Relaxed structures: Ni3V2O8

In Ni3V2O8, one Ni atom in 6 (site 2 of 2) was replaced by Fe, Cu or Pt. All runs used one cell of 26 atoms, in which the atoms and the lattice relaxed.

Ni3V2O8 (Cmce), spin-polarized, relaxed in r2SCAN:
{"group": "Cmce", "cell": {"a": 5.877, "b": 11.366, "c": 8.199}, "sites": [["Ni", "4a", 0, 0, 0], ["Ni", "8e", 0.25, 0.1304, 0.75], ["O", "8f", 0, 0.0005, 0.2454], ["O", "8f", 0, 0.2479, 0.7695], ["O", "16g", 0.2358, 0.1185, 0.5023], ["V", "8f", 0, 0.1244, 0.3817]]}

Ni3V2O8 (Cmce), spin-polarized, relaxed in PBEsol:
{"group": "Cmce", "cell": {"a": 5.81, "b": 11.309, "c": 8.144}, "sites": [["Ni", "4a", 0, 0, 0], ["Ni", "8e", 0.25, 0.1302, 0.75], ["O", "8f", 0, 0.0009, 0.2446], ["O", "8f", 0, 0.2462, 0.7682], ["O", "16g", 0.2395, 0.1178, 0.505], ["V", "8f", 0, 0.1249, 0.3826]]}

Ni3V2O8 (Cmce), spin-polarized, relaxed in r2SCAN+rVV10:
{"group": "Cmce", "cell": {"a": 5.853, "b": 11.327, "c": 8.168}, "sites": [["Ni", "4a", 0, 0, 0], ["Ni", "8e", 0.25, 0.1304, 0.75], ["O", "8f", 0, 0.0002, 0.2457], ["O", "8f", 0, 0.2481, 0.7677], ["O", "16g", 0.2372, 0.119, 0.5023], ["V", "8f", 0, 0.1246, 0.3816]]}

Ni3V2O8 (Cmce), spin-polarized, relaxed in HSE12:
{"group": "Cmce", "cell": {"a": 5.926, "b": 11.359, "c": 8.222}, "sites": [["Ni", "4a", 0, 0, 0], ["Ni", "8e", 0.25, 0.1307, 0.75], ["O", "8f", 0, 0.0007, 0.2457], ["O", "8f", 0, 0.2496, 0.7731], ["O", "16g", 0.23, 0.1182, 0.4995], ["V", "8f", 0, 0.1234, 0.381]]}

Fe substituting for Ni (site 2 of 2) in Ni3V2O8 (Cmce), 1 in 6, spin-polarized, relaxed in r2SCAN:
26
Lattice="-5.8798 0 0.0107 -2.9399 5.7136 0.0054 0.0149 0 -8.2212" pbc="T T T"
O -1.54 1.346 -8.195
Ni -2.931 5.707 -8.215
V -5.872 4.3 -7.252
O -5.875 2.846 -6.319
Fe -4.399 1.525 -6.158
Ni -1.459 1.479 -6.163
O -2.927 5.708 -6.192
O -5.87 5.708 -6.124
O -2.922 2.846 -5.997
V -2.925 4.3 -5.064
O -4.49 1.343 -4.088
O -1.378 1.346 -4.131
O -7.416 4.367 -4.07
O -4.317 4.359 -4.083
Ni -5.866 5.707 -4.101
V -5.882 1.418 -3.108
O -5.881 2.878 -2.201
O -2.927 0 -2.091
O -0.005 0 -2.014
Ni -7.346 4.226 -2.042
Ni -4.406 4.218 -2.047
O -2.931 2.878 -1.894
V -2.931 1.418 -0.987
O -4.322 1.343 -0.007
O -7.276 4.367 -0.014
O -4.495 4.359 -0.012

Fe substituting for Ni (site 2 of 2) in Ni3V2O8 (Cmce), 1 in 6, spin-polarized, relaxed in PBEsol:
26
Lattice="-5.8085 0 0.0123 -2.9042 5.6984 0.0062 0.0171 0 -8.1593" pbc="T T T"
Ni 0.014 0 -8.157
O -4.273 1.338 -8.124
O -1.492 1.34 -8.117
V -5.799 4.275 -7.205
O -5.796 2.807 -6.265
Fe -4.344 1.506 -6.11
Ni -1.439 1.473 -6.116
O -5.794 5.673 -6.083
O -2.893 5.673 -6.137
O -2.891 2.807 -5.955
V -2.888 4.275 -5.015
Ni -2.892 0 -4.076
O -4.414 1.338 -4.097
O -1.386 1.34 -4.116
O -7.306 4.362 -4.012
O -4.282 4.362 -4.027
V -5.811 1.424 -3.092
O -5.81 2.89 -2.177
O -2.892 0.015 -2.078
O -0.003 0.015 -1.996
Ni -7.256 4.22 -2.024
Ni -4.352 4.21 -2.031
O -2.894 2.89 -1.884
V -2.893 1.424 -0.969
O -7.207 4.362 -0.037
O -4.422 4.362 -0.034

Fe substituting for Ni (site 2 of 2) in Ni3V2O8 (Cmce), 1 in 6, spin-polarized, relaxed in r2SCAN+rVV10:
26
Lattice="-5.8554 0 0.0098 -2.9277 5.6946 0.0049 0.0137 0 -8.19" pbc="T T T"
O -1.527 1.348 -8.165
Ni -2.92 5.689 -8.184
V -5.849 4.283 -7.225
O -5.853 2.839 -6.281
O -2.916 5.691 -6.166
Fe -4.381 1.519 -6.135
Ni -1.454 1.475 -6.14
O -5.846 5.691 -6.104
O -2.91 2.839 -5.989
V -2.913 4.283 -5.045
O -4.464 1.344 -4.072
O -1.38 1.348 -4.115
O -7.377 4.346 -4.056
O -4.308 4.338 -4.067
Ni -5.842 5.689 -4.086
V -5.858 1.416 -3.096
O -5.857 2.867 -2.177
O -5.843 5.692 -2.076
Ni -7.316 4.212 -2.035
Ni -4.388 4.203 -2.04
O -2.934 5.692 -2.004
O -2.919 2.867 -1.903
V -2.918 1.416 -0.985
O -4.312 1.344 -0.009
O -7.254 4.346 -0.015
O -4.468 4.338 -0.013

Fe substituting for Ni (site 2 of 2) in Ni3V2O8 (Cmce), 1 in 6, spin-polarized, relaxed in HSE06:
26
Lattice="-5.9335 0 0.0101 -2.9667 5.7249 0.005 0.0141 0 -8.2634" pbc="T T T"
O -1.591 1.341 -8.252
V -5.928 4.325 -7.284
O -5.946 2.882 -6.386
Fe -4.44 1.529 -6.19
Ni -1.473 1.491 -6.195
O -5.917 5.708 -6.154
O -2.962 5.708 -6.226
O -2.933 2.882 -5.994
V -2.951 4.325 -5.096
O -4.554 1.339 -4.066
O -1.354 1.341 -4.138
O -7.516 4.386 -4.109
O -4.325 4.365 -4.123
Ni -5.914 5.72 -4.118
V -5.933 1.408 -3.119
O -5.937 2.867 -2.242
Ni -7.413 4.231 -2.053
Ni -4.447 4.217 -2.058
O -5.917 5.724 -2.098
O -2.976 5.724 -2.018
O -2.956 2.867 -1.875
V -2.96 1.408 -0.998
O -4.34 1.339 -0.05
O -7.311 4.386 0.002
O -4.568 4.365 0.006
Ni -2.979 5.72 0.002

Fe substituting for Ni (site 2 of 2) in Ni3V2O8 (Cmce), 1 in 6, spin-polarized, relaxed in HSE12:
26
Lattice="-5.9313 0 0.0101 -2.9657 5.7148 0.0051 0.0142 0 -8.2513" pbc="T T T"
O -1.596 1.339 -8.244
O -4.556 4.356 -8.241
V -5.926 4.318 -7.272
O -5.945 2.881 -6.377
Fe -4.438 1.527 -6.181
Ni -1.472 1.491 -6.186
O -2.962 5.698 -6.215
O -5.914 5.698 -6.146
O -2.93 2.881 -5.984
V -2.949 4.318 -5.09
O -4.555 1.337 -4.055
O -1.349 1.339 -4.128
O -7.517 4.379 -4.106
O -4.319 4.356 -4.121
Ni -5.911 5.71 -4.112
V -5.931 1.404 -3.113
O -5.935 2.858 -2.24
Ni -7.411 4.222 -2.05
Ni -4.445 4.207 -2.055
O -5.915 5.714 -2.094
O -2.975 5.714 -2.017
O -2.955 2.858 -1.871
V -2.959 1.404 -0.998
O -4.335 1.337 -0.056
O -7.304 4.379 0.006
Ni -2.979 5.71 0.002

Cu substituting for Ni (site 2 of 2) in Ni3V2O8 (Cmce), 1 in 6, spin-polarized, relaxed in r2SCAN:
26
Lattice="-5.8576 0 0.0217 -2.9288 5.6662 0.0108 0.0302 0 -8.2876" pbc="T T T"
O -1.528 1.34 -8.238
V -5.828 4.265 -7.285
O -5.809 2.802 -6.362
O -5.804 0.016 -6.236
O -2.937 0.016 -6.163
Cu -4.371 1.485 -6.199
Ni -1.442 1.479 -6.21
O -2.932 2.802 -6.037
V -2.913 4.265 -5.114
O -1.355 1.34 -4.183
Ni -2.909 0.012 -4.127
O -7.395 4.32 -4.102
O -4.289 4.327 -4.122
O -4.452 1.33 -4.011
V -5.86 1.403 -3.105
O -5.864 2.864 -2.197
Ni -4.386 4.178 -2.056
O -5.827 5.647 -2.106
Ni -7.314 4.202 -2.045
O -2.944 5.647 -2.005
O -2.908 2.864 -1.914
V -2.912 1.403 -1.007
O -4.319 1.33 -0.1
Ni -5.863 0.012 0.015
O -7.234 4.32 0.012
O -4.482 4.327 0.011

Cu substituting for Ni (site 2 of 2) in Ni3V2O8 (Cmce), 1 in 6, spin-polarized, relaxed in PBEsol:
26
Lattice="-5.799 0 0.0134 -2.8995 5.6618 0.0067 0.0186 0 -8.179" pbc="T T T"
O -1.503 1.326 -8.107
V -5.785 4.257 -7.214
O -5.807 2.798 -6.291
O -2.889 5.651 -6.169
Cu -4.335 1.495 -6.124
Ni -1.436 1.463 -6.131
O -5.781 5.651 -6.079
O -2.864 2.798 -5.958
V -2.885 4.257 -5.034
O -1.369 1.326 -4.155
Ni -2.884 0.006 -4.081
O -4.395 1.326 -4.021
O -7.291 4.347 -4.019
O -4.283 4.319 -4.037
V -5.801 1.41 -3.088
O -5.806 2.877 -2.165
O -5.779 5.651 -2.085
Ni -7.244 4.193 -2.028
Ni -4.345 4.175 -2.035
O -2.911 5.651 -1.985
O -2.883 2.877 -1.904
V -2.889 1.41 -0.982
Ni -0.006 0.006 -0.002
O -4.294 1.326 -0.048
O -7.198 4.347 -0.037
O -4.406 4.319 -0.033

Cu substituting for Ni (site 2 of 2) in Ni3V2O8 (Cmce), 1 in 6, spin-polarized, relaxed in r2SCAN+rVV10:
26
Lattice="-5.8344 0 0.0205 -2.9172 5.6483 0.0103 0.0286 0 -8.2514" pbc="T T T"
O -1.516 1.343 -8.202
V -5.807 4.249 -7.254
O -5.788 2.795 -6.32
O -5.783 0.017 -6.208
Cu -4.354 1.478 -6.173
Ni -1.437 1.475 -6.183
O -2.926 0.017 -6.139
O -2.92 2.795 -6.027
V -2.902 4.249 -5.092
O -1.358 1.343 -4.165
Ni -2.898 0.011 -4.11
O -7.358 4.3 -4.085
O -4.281 4.308 -4.104
O -4.427 1.333 -3.998
V -5.837 1.402 -3.092
O -5.841 2.853 -2.173
O -5.805 5.628 -2.095
Ni -7.286 4.188 -2.037
Ni -4.369 4.164 -2.047
O -2.933 5.628 -2
O -2.896 2.853 -1.921
V -2.901 1.402 -1.003
O -4.31 1.333 -0.097
Ni -5.839 0.011 0.015
O -7.214 4.3 0.011
O -4.457 4.308 0.009

Pt substituting for Ni (site 2 of 2) in Ni3V2O8 (Cmce), 1 in 6, spin-polarized, relaxed in r2SCAN:
26
Lattice="-5.9801 -0.1342 -0.0056 -2.8593 5.7505 0.0081 -0.0075 -0.0153 -8.1684" pbc="T T T"
O -1.584 1.293 -8.137
Ni -2.939 5.675 -8.145
V -5.907 4.23 -7.218
O -5.91 2.734 -6.318
Pt -4.46 1.388 -6.229
O -3.19 5.524 -6.18
O -3.049 -0.068 -6.11
Ni -1.438 1.447 -6.093
O -2.613 2.949 -5.877
V -2.897 4.311 -4.969
O -4.556 1.312 -4.178
O -1.35 1.296 -4.066
Ni -5.839 5.661 -4.067
O -4.355 4.274 -4.011
O -7.443 4.419 -4.017
V -5.936 1.305 -3.117
O -5.927 2.779 -2.222
O -2.993 -0.03 -2.074
Ni -7.387 4.145 -2.051
Ni -4.416 4.161 -2.051
O -5.974 -0.105 -1.992
O -2.894 2.877 -1.869
V -2.936 1.394 -0.993
O -4.536 4.323 -0.056
O -4.384 1.299 -0.045
O -7.288 4.298 -0.025

Pt substituting for Ni (site 2 of 2) in Ni3V2O8 (Cmce), 1 in 6, spin-polarized, relaxed in r2SCAN+rVV10:
26
Lattice="-5.9498 -0.1226 -0.0056 -2.8554 5.7321 0.0073 -0.0075 -0.0142 -8.1384" pbc="T T T"
O -1.571 1.3 -8.109
Ni -2.931 5.662 -8.117
V -5.882 4.222 -7.189
O -5.889 2.736 -6.276
Pt -4.44 1.394 -6.202
O -3.179 5.516 -6.153
O -3.028 -0.056 -6.09
Ni -1.435 1.446 -6.073
O -2.611 2.945 -5.883
V -2.89 4.294 -4.954
O -4.526 1.319 -4.154
O -1.359 1.301 -4.052
Ni -5.817 5.652 -4.052
O -4.351 4.254 -4.003
O -7.404 4.405 -4.006
V -5.912 1.315 -3.102
O -5.901 2.779 -2.196
O -2.98 -0.032 -2.062
O -5.95 -0.1 -1.99
Ni -7.355 4.142 -2.042
Ni -4.399 4.155 -2.044
O -2.884 2.869 -1.878
V -2.926 1.395 -0.991
O -4.508 4.308 -0.053
O -4.378 1.303 -0.048
O -7.265 4.286 -0.024
